Relaxed structures: Ca2MnFeSi2

In Ca2MnFeSi2, one Fe atom in 4 was replaced by Co or Ni. All runs used one cell of 24 atoms, in which the atoms and the lattice relaxed.

Co substituting for Fe in Ca2MnFeSi2 (P-4m2), 1 in 4, spin-polarized, relaxed in PBEsol (VASP):
{"group": "I-4m2", "cell": {"a": 7.802, "c": 14.738}, "sites": [["Ca", "8i", 0, 0.2475, 0.8387], ["Ca", "8i", 0, 0.252, 0.3374], ["Co", "2a", 0, 0, 0], ["Fe", "2b", 0, 0, 0.5], ["Fe", "4f", 0, 0.5, 0.5029], ["Mn", "8g", 0.2445, 0.2445, 0.5], ["Si", "8i", 0, 0.2504, 0.5911], ["Si", "8i", 0, 0.2509, 0.0823]]}

Ni substituting for Fe in Ca2MnFeSi2 (P-4m2), 1 in 4, spin-polarized, relaxed in PBEsol (VASP):
{"group": "I-4m2", "cell": {"a": 7.783, "c": 14.802}, "sites": [["Ca", "8i", 0, 0.2481, 0.8384], ["Ca", "8i", 0, 0.2498, 0.3368], ["Fe", "2b", 0, 0, 0.5], ["Fe", "4f", 0, 0.5, 0.5017], ["Mn", "8g", 0.2466, 0.2466, 0.5], ["Ni", "2a", 0, 0, 0], ["Si", "8i", 0, 0.2515, 0.5898], ["Si", "8i", 0, 0.254, 0.0852]]}
